Relaxed structures: IrSn

In IrSn, one Ir atom in 18 was replaced by Co, Ru or Pt. All runs used one cell of 36 atoms, in which the atoms and the lattice relaxed.

Co substituting for Ir in IrSn (P-3m1), 1 in 18, relaxed in r2SCAN:
{"group": "R-3m", "cell": {"a": 11.951, "c": 16.841}, "sites": [["Co", "3a", 0, 0, 0], ["Ir", "3b", 0, 0, 0.5], ["Ir", "6c", 0, 0, 0.1627], ["Ir", "6c", 0, 0, 0.3334], ["Ir", "18f", 0, 0.3341, 0], ["Ir", "18g", 0, 0.3356, 0.5], ["Sn", "18h", 0.1096, 0.2193, 0.9195], ["Sn", "18h", 0.1101, 0.555, 0.249], ["Sn", "18h", 0.1104, 0.2207, 0.2493]]}

Co substituting for Ir in IrSn (P-3m1), 1 in 18, relaxed in PBEsol:
{"group": "R-3m", "cell": {"a": 11.926, "c": 16.717}, "sites": [["Co", "3a", 0, 0, 0], ["Ir", "3b", 0, 0, 0.5], ["Ir", "6c", 0, 0, 0.1628], ["Ir", "6c", 0, 0, 0.3336], ["Ir", "18f", 0, 0.3343, 0], ["Ir", "18g", 0, 0.3361, 0.5], ["Sn", "18h", 0.1094, 0.2189, 0.9199], ["Sn", "18h", 0.1099, 0.555, 0.2489], ["Sn", "18h", 0.1103, 0.2206, 0.2492]]}

Ru substituting for Ir in IrSn (P-3m1), 1 in 18, relaxed in r2SCAN:
{"group": "R-3m", "cell": {"a": 11.936, "c": 16.971}, "sites": [["Ir", "3b", 0, 0, 0.5], ["Ir", "6c", 0, 0, 0.1697], ["Ir", "6c", 0, 0, 0.3337], ["Ir", "18f", 0, 0.3295, 0], ["Ir", "18g", 0, 0.333, 0.5], ["Ru", "3a", 0, 0, 0], ["Sn", "18h", 0.1086, 0.5543, 0.9186], ["Sn", "18h", 0.1094, 0.2189, 0.9145], ["Sn", "18h", 0.1111, 0.2221, 0.5834]]}

Ru substituting for Ir in IrSn (P-3m1), 1 in 18, relaxed in PBEsol:
{"group": "R-3m", "cell": {"a": 11.917, "c": 16.836}, "sites": [["Ir", "3b", 0, 0, 0.5], ["Ir", "6c", 0, 0, 0.1691], ["Ir", "6c", 0, 0, 0.3337], ["Ir", "18f", 0, 0.3301, 0], ["Ir", "18g", 0, 0.3332, 0.5], ["Ru", "3a", 0, 0, 0], ["Sn", "18h", 0.1091, 0.5546, 0.9183], ["Sn", "18h", 0.1096, 0.2192, 0.915], ["Sn", "18h", 0.1111, 0.2222, 0.5833]]}

Pt substituting for Ir in IrSn (P-3m1), 1 in 18, relaxed in r2SCAN:
{"group": "R-3m", "cell": {"a": 11.989, "c": 16.88}, "sites": [["Ir", "3b", 0, 0, 0.5], ["Ir", "6c", 0, 0, 0.1658], ["Ir", "6c", 0, 0, 0.332], ["Ir", "18f", 0, 0.3328, 0], ["Ir", "18g", 0, 0.3314, 0.5], ["Pt", "3a", 0, 0, 0], ["Sn", "18h", 0.1083, 0.5542, 0.5817], ["Sn", "18h", 0.1105, 0.5553, 0.9164], ["Sn", "18h", 0.1107, 0.2213, 0.5842]]}

Pt substituting for Ir in IrSn (P-3m1), 1 in 18, relaxed in PBEsol:
{"group": "R-3m", "cell": {"a": 11.966, "c": 16.758}, "sites": [["Ir", "3b", 0, 0, 0.5], ["Ir", "6c", 0, 0, 0.166], ["Ir", "6c", 0, 0, 0.3321], ["Ir", "18f", 0, 0.3328, 0], ["Ir", "18g", 0, 0.3314, 0.5], ["Pt", "3a", 0, 0, 0], ["Sn", "18h", 0.1085, 0.5543, 0.5817], ["Sn", "18h", 0.1105, 0.5553, 0.9164], ["Sn", "18h", 0.1107, 0.2213, 0.5842]]}
